Computed properties of Mg4La4BiSb3O2 (Amm2)

This crystal was built from Mg2La2Sb2N (I4/mmm) by replacing N by O, then replacing 25% of the Sb by Bi in an ordered pattern.

Method
We optimised the atoms and lattice with plane-wave r2SCAN in our DFT code, keeping the symmetry. For comparison we relaxed it with the hybrid HSE06 (our DFT code), PBEsol (our DFT code) and the machine-learned potential MACE-MPA-0.

Computing times, on virtual CPUs of a shared AMD EPYC server
Method | k-points | One run
r2SCAN (our DFT code) | 5×5×5 | 3.3 min on 1 CPU
r2SCAN (VASP) | 5×5×5 | not given
PBEsol (our DFT code) | 5×5×5 | 1.7 min on 1 CPU
TM (VASP) | 5×5×5 | not given
r2SCAN (our DFT code, second run) | 5×5×5 | 2.3 min on 1 CPU
HSE06 (our DFT code) | 5×5×5 | 3.2 min on 8 CPUs
MACE-MPA-0 | n/a | under 1 s on 1 CPU
One run is the wall time to compute the 14-atom cell from scratch, at fixed geometry with those k-points, plus any analysis of its bands, orbitals and charges, which differs between methods.

HSE06 tends to make a metal's bands too wide and its moments too large, so a GGA is often nearer to measurement. The density of states is a broadened average over interpolated bands, and can be 20% or more from the value at the Fermi level itself.

Structure
data_Mg4La4BiSb3O2
_symmetry_space_group_name_H-M 'Amm2'
_symmetry_Int_Tables_number 38
_cell_length_a 6.388
_cell_length_b 6.388
_cell_length_c 16.282
_cell_angle_alpha 90
_cell_angle_beta 90
_cell_angle_gamma 90
loop_
_atom_site_label
_atom_site_fract_x
_atom_site_fract_y
_atom_site_fract_z
O1 0 0 0.9996
O2 0.5 0 0.4997
Mg1 0.2521 0.2507 0.4992
Bi1 0 0 0.6284
Sb1 0.5 0 0.1279
Sb2 0.5 0 0.8719
Sb3 0 0 0.3723
La1 0 0 0.8375
La2 0.5 0 0.3351
La3 0.5 0 0.6655
La4 0 0 0.1654

Properties
Property | r2SCAN | HSE06 | PBEsol | MACE-MPA-0
Formation energy (eV/atom) | −1.490 | −1.456 | −1.369 | −1.383
Volume per atom (Å³) | 23.73 | 23.49 | 23.10 | 24.12
Bulk modulus (GPa) | n/a | n/a | n/a | 58
Density of states within 0.4 eV of E_F (states/eV per atom) | 0.44 | 0.37 | 0.46 | n/a

It has no band gap in r2SCAN, and the states at the Fermi level are mainly La d. It has none in HSE06 either.

Stability
At 0 K, MACE-MPA-0 finds no imaginary vibration in a supercell of 56 atoms.